MnNbSi2 (P21)

The starting structure is that of CrSi (P2_13), with Cr replaced by equal parts of Nb and Mn in one ordered arrangement.

The geometry is from PBEsol (420 eV cutoff) under symmetry constraints. Single-point runs followed with r2SCAN. Values from the machine-learned potential MACE-MPA-0 follow a separate relaxation.

Computing times, on virtual CPUs of a shared Intel Xeon (Granite Rapids) server
Method | k-points | One run
PBEsol | 7×7×7 | 3.5 min on 2 CPUs
r2SCAN | 7×7×7 | 3.6 min on 2 CPUs
MACE-MPA-0 | n/a | under 1 s on 1 CPU
One run is the wall time to compute the 8-atom cell from scratch, at fixed geometry with those k-points, plus any analysis of its bands, orbitals and charges, which differs between methods.

The density of states is a broadened average over interpolated bands, and can be 20% or more from the value at the Fermi level itself. The formation energy's elemental references include antiferromagnetic fcc Mn. Bulk MnNbSi2 was computed with parallel spins. At its relaxed geometry under PBEsol, the lower of two antiparallel starts ends about 15 meV per magnetic atom higher, and no other order was tried. The k-mesh alone can make changes of about 3% in the density of states, so its trend here is hardly resolved.

data_MnNbSi2
_symmetry_space_group_name_H-M 'P21'
_symmetry_Int_Tables_number 4
_cell_length_a 4.751
_cell_length_b 4.806
_cell_length_c 4.772
_cell_angle_alpha 90
_cell_angle_beta 91.89
_cell_angle_gamma 90
loop_
_atom_site_label
_atom_site_fract_x
_atom_site_fract_y
_atom_site_fract_z
Si1 0.6822 0.1445 0.093
Si2 0.1478 0.3519 0.3778
Mn1 0.1444 0.1364 0.8824
Nb1 0.3579 0.8672 0.3919

At 0 K, MACE-MPA-0 finds no imaginary vibration in a supercell of 64 atoms.

Property | PBEsol | MACE-MPA-0 | r2SCAN
Formation energy (eV/atom) | −0.414 | −0.402 | n/a
Spin moment per atom (μB) | 0.26 | n/a | 0.54
Volume per atom (Å³) | 13.61 | 14.40 | n/a
Bulk modulus (GPa) | n/a | 148 | n/a
Density of states at E_F (states/eV per atom) | 0.66 | n/a | 0.43

It has no band gap in PBEsol, and the states at the Fermi level are mainly Mn d and Nb d.